CuSnO2 (Imma)

This crystal was built from MgSnO2 (Imma; itself made from SnO by substitution) by replacing Mg by Cd, then replacing Cd by Cu.

Method
PBE+D3(BJ): plane-wave DFT (VASP), gave the structure

Computing times, on virtual CPUs of a shared server
Method | k-points | One run
PBE+D3(BJ) (VASP) | 10×10×10 | 3.4 min on 12 CPUs
One run is the wall time to compute the 8-atom cell from scratch, at fixed geometry with those k-points, plus any analysis of its bands, orbitals and charges, which differs between methods.

A machine-learned potential finds that this structure, once disturbed, distorts and gains at least 12 meV per atom. The density of states is a broadened average over interpolated bands, and can be 20% or more from the value at the Fermi level itself. PBE+D3(BJ) often misses the gap of magnetic compounds like this one. Bulk CuSnO2 was computed with parallel spins. At its relaxed geometry under PBE+D3(BJ), one antiparallel start ends within 15 meV per magnetic atom, so the true order is left open.

Properties
Formation energy (eV/atom): PBE+D3(BJ) gives −0.813
Spin moment per atom (μB): PBE+D3(BJ) gives 0.17
Volume per atom (Å³): PBE+D3(BJ) gives 16.64
Density of states at E_F (states/eV per atom): PBE+D3(BJ) gives 0.43

It has no band gap in PBE+D3(BJ), and the states at the Fermi level are mainly Cu d and O p. Local-orbital LDA in the program SIESTA disagrees on the spin moment per atom, giving 0.00 μB.

Structure
data_CuSnO2
_symmetry_space_group_name_H-M 'Imma'
_symmetry_Int_Tables_number 74
_cell_length_a 5.38
_cell_length_b 5.473
_cell_length_c 9.04
_cell_angle_alpha 90
_cell_angle_beta 90
_cell_angle_gamma 90
loop_
_atom_site_label
_atom_site_fract_x
_atom_site_fract_y
_atom_site_fract_z
O1 0.25 0.0042 0.75
Cu1 0 0.25 0.2185
Sn1 0 0.25 0.6177